Nb4C4N (Cm)

This crystal was modelled from Ta4N5 (I4/m) by replacing Ta by Nb, then replacing 80% of the N by C in an ordered pattern.

Method
PBEsol: plane-wave DFT (VASP), gave the structure
PET-OMAD-S: machine-learned potential, relaxed for itself

Computing times, on virtual CPUs of a shared server
Method | k-points | One run
PBEsol (VASP) | 9×9×9 | 2.8 min on 6 CPUs
PET-OMAD-S | n/a | under 1 s on 1 CPU
One run is the wall time to compute the 9-atom cell from scratch, at fixed geometry with those k-points, plus any analysis of its bands, orbitals and charges, which differs between methods.

The density of states is a broadened average over interpolated bands, and can be 20% or more from the value at the Fermi level itself. The formation energy's elemental references include diamond-cubic C.

Properties
Method | Formation energy (eV/atom) | Volume per atom (Å³) | Bulk modulus (GPa) | Density of states within 0.4 eV of E_F (states/eV per atom)
PBEsol | −0.316 | 11.72 | n/a | 0.32
PET-OMAD-S | −0.314 | 11.65 | 239 | n/a

It has no band gap in PBEsol, and the states at the Fermi level are mainly Nb d and C p.

Stability
At 0 K, PET-OMAD-S finds no imaginary vibration in a supercell of 72 atoms. Its PBEsol energy of mixing from Nb4N5 and Nb4C5 in the I4/m structure is −7 meV/atom.

Structure
The crystal is monoclinic (Cm). Its primitive cell in extended XYZ format, in Å:
9
Lattice="2.1723 -0.0028 -4.9213 2.1723 0.0028 4.9213 -2.1723 -4.9314 -0.0028" pbc="T T T"
C 2.172 -0.009 -0.005
C 2.172 -0.992 2.913
C 0 -3.927 -2.914
C 2.172 -2.91 -0.985
N 0 -2.041 0.998
Nb 0 -4.02 1.932
Nb 2.172 -1.974 0.928
Nb 0 -2.939 -0.948
Nb 2.172 -0.913 -1.932